Computed properties of Ga4B3Sb7 (R3m)

Ga4B3Sb7 was modelled from Ga4Al3Sb7 (R3m; itself made from GaSb by substitution) by replacing Al by B.

Our DFT code relaxed the cell in r2SCAN, with our DFT code's soft PAW datasets, plane waves to 500 eV, Gaussian smearing of 0.02 eV. A copy was also relaxed with PBEsol (our DFT code) and the machine-learned potential PET-OMat-S.

Computing times, on virtual CPUs of a shared Intel Xeon (Granite Rapids) server
Method | k-points | One run
r2SCAN (our DFT code) | 6×6×1 | 2.1 min on 2 CPUs
r2SCAN (VASP) | 6×6×1 | not given
PBEsol (our DFT code) | 6×6×1 | 1.9 min on 1 CPU
r2SCAN+D3(BJ)-ATM (our DFT code) | 6×6×1 | 1.8 min on 1 CPU
PET-OMat-S | n/a | under 1 s on 1 CPU
One run is the wall time to compute the 14-atom cell from scratch, at fixed geometry with those k-points, plus any analysis of its bands, orbitals and charges, which differs between methods.

The crystal is trigonal (R3m). Its primitive cell in fractional coordinates:
a, b, c = 4.072, 4.072, 23.613 Å; α, β, γ = 94.95°, 90°, 60°
B 0.5717 0.8565 0.2848
B 0.4261 0.1479 0.7218
B 0.7174 0.5651 0.8477
Ga 0.0037 0.9926 0.9889
Ga 0.2853 0.4293 0.144
Ga 0.858 0.284 0.4259
Ga 0.1396 0.7208 0.5812
Sb 0.3225 0.355 0.0325
Sb 0.6042 0.7917 0.1875
Sb 0.8954 0.2092 0.3138
Sb 0.1768 0.6465 0.4697
Sb 0.4585 0.0831 0.6246
Sb 0.7497 0.5005 0.7508
Sb 0.0411 0.9178 0.8768

Ga has 4 Sb at 2.56 to 2.64 Å; B has 4 Sb at 2.28 to 2.45 Å.

Property | r2SCAN | PBEsol | PET-OMat-S
Formation energy (eV/atom) | 0.170 | 0.251 | 0.242
Volume per atom (Å³) | 24.10 | 23.71 | 24.73
Bulk modulus (GPa) | n/a | n/a | 58

It has no band gap in r2SCAN.

At 0 K, PET-OMat-S finds no imaginary vibration in a supercell of 56 atoms. In r2SCAN it is unstable against its elements.